Relaxed structures: ScAgTe2

In ScAgTe2, a fraction x of the Te atoms was replaced by Se. Every composition used one cell of 12 atoms with 6 of these sites, and the atoms and the lattice relaxed.

ScAgTe2 (P-3m1), relaxed in r2SCAN (VASP):
{"group": "P-3m1", "cell": {"a": 4.213, "c": 6.901}, "sites": [["Ag", "1a", 0, 0, 0], ["Sc", "1b", 0, 0, 0.5], ["Te", "2d", "1/3", "2/3", 0.2574]]}

ScAgTe2 (P-3m1), relaxed in PBEsol (VASP):
{"group": "P-3m1", "cell": {"a": 4.148, "c": 6.729}, "sites": [["Ag", "1a", 0, 0, 0], ["Sc", "1b", 0, 0, 0.5], ["Te", "2d", "1/3", "2/3", 0.2517]]}

ScAgTe2 (P-3m1), relaxed in SCAN+rVV10 (VASP):
{"group": "P-3m1", "cell": {"a": 4.19, "c": 6.798}, "sites": [["Ag", "1a", 0, 0, 0], ["Sc", "1b", 0, 0, 0.5], ["Te", "2d", "1/3", "2/3", 0.7463]]}

Sc3Ag3Te4Se2 (C2/m), relaxed in PBEsol (VASP):
{"group": "C2/m", "cell": {"a": 7.019, "b": 12.174, "c": 6.659, "beta": 90.16}, "sites": [["Ag", "2a", 0, 0, 0], ["Ag", "4g", 0, 0.3533, 0], ["Sc", "2c", 0, 0, 0.5], ["Sc", "4h", 0, 0.3445, 0.5], ["Se", "4i", 0.17, 0.5, 0.7222], ["Te", "8j", 0.1652, 0.1688, 0.754]]}

Sc3Ag3Te4Se2 (C2/m), relaxed in SCAN+rVV10 (VASP):
{"group": "C2/m", "cell": {"a": 7.063, "b": 12.3, "c": 6.742, "beta": 90.54}, "sites": [["Ag", "2a", 0, 0, 0], ["Ag", "4g", 0, 0.3533, 0], ["Sc", "2c", 0, 0, 0.5], ["Sc", "4h", 0, 0.3443, 0.5], ["Se", "4i", 0.1706, 0.5, 0.7178], ["Te", "8j", 0.1664, 0.1681, 0.7527]]}

Sc3Ag3Te2Se4 (C2/m), relaxed in PBEsol (VASP):
{"group": "C2/m", "cell": {"a": 6.852, "b": 11.86, "c": 6.579, "beta": 90.02}, "sites": [["Ag", "2b", 0, 0.5, 0], ["Ag", "4g", 0, 0.1865, 0], ["Sc", "2d", 0, 0.5, 0.5], ["Sc", "4h", 0, 0.1773, 0.5], ["Se", "8j", 0.1687, 0.335, 0.7292], ["Te", "4i", 0.1618, 0, 0.7613]]}

Sc3Ag3Te2Se4 (C2/m), relaxed in SCAN+rVV10 (VASP):
{"group": "C2/m", "cell": {"a": 6.905, "b": 11.962, "c": 6.667, "beta": 90.24}, "sites": [["Ag", "2b", 0, 0.5, 0], ["Ag", "4g", 0, 0.1854, 0], ["Sc", "2d", 0, 0.5, 0.5], ["Sc", "4h", 0, 0.1779, 0.5], ["Se", "8j", 0.1693, 0.3348, 0.7255], ["Te", "4i", 0.1634, 0, 0.76]]}

Sc3Ag3TeSe5 (P31m), relaxed in PBEsol (VASP):
{"group": "P31m", "cell": {"a": 6.762, "c": 6.527}, "sites": [["Ag", "3c", 0, 0.357, 0.0013], ["Sc", "3c", 0, 0.3426, 0.4941], ["Se", "2b", "1/3", "2/3", 0.7286], ["Se", "3c", 0, 0.67, 0.2636], ["Te", "1a", 0, 0, 0.7658]]}

Sc3Ag3TeSe5 (P31m), relaxed in SCAN+rVV10 (VASP):
{"group": "P31m", "cell": {"a": 6.818, "c": 6.632}, "sites": [["Ag", "3c", 0, 0.3556, 0.0008], ["Sc", "3c", 0, 0.3418, 0.4936], ["Se", "2b", "1/3", "2/3", 0.7245], ["Se", "3c", 0, 0.669, 0.2677], ["Te", "1a", 0, 0, 0.765]]}

ScAgSe2 (P-3m1), relaxed in SCAN+rVV10 (VASP):
{"group": "P-3m1", "cell": {"a": 3.882, "c": 6.57}, "sites": [["Ag", "1a", 0, 0, 0], ["Sc", "1b", 0, 0, 0.5], ["Se", "2d", "1/3", "2/3", 0.266]]}
